Hexagonal InAlB2N4 from first principles

InAlB2N4 was derived from GaAlB2N4 (P-6m2; itself made from BN by substitution) by replacing Ga by In.

How was it computed?
Structure relaxed by rev-vdW-DF2 in the program VASP.

Computing times, on virtual CPUs of a shared server
Method | k-points | One run
rev-vdW-DF2 (VASP) | 14×14×3 | 2.1 min on 1 CPU
One run is the wall time to compute the 8-atom cell from scratch, at fixed geometry with those k-points, plus any analysis of its bands, orbitals and charges, which differs between methods.

A machine-learned potential finds that this structure, once disturbed, distorts and gains at least 962 meV per atom. The density of states is a broadened average over interpolated bands, and can be 20% or more from the value at the Fermi level itself. The orbitals' densities at the program's own Fermi level add up to more than the rev-vdW-DF2 density of states. Two such values in three are over 10% too low, and some by half.

Where are the atoms?
data_InAlB2N4
_symmetry_space_group_name_H-M 'P-6m2'
_symmetry_Int_Tables_number 187
_cell_length_a 3.085
_cell_length_b 3.085
_cell_length_c 12.365
_cell_angle_alpha 90
_cell_angle_beta 90
_cell_angle_gamma 120
loop_
_atom_site_label
_atom_site_fract_x
_atom_site_fract_y
_atom_site_fract_z
B1 0.6667 0.3333 0.2663
N1 0 0 0.2654
N2 0.3333 0.6667 0
N3 0.3333 0.6667 0.5
Al1 0 0 0.5
In1 0 0 0

What is known of its stability?
In rev-vdW-DF2 it is unstable against its elements.

What does the calculation predict?
Property | rev-vdW-DF2
Formation energy (eV/atom) | 0.461
Volume per atom (Å³) | 12.74
Density of states at E_F (states/eV per atom) | 0.09

It has no band gap in rev-vdW-DF2, and the states at the Fermi level are mainly B p and N p.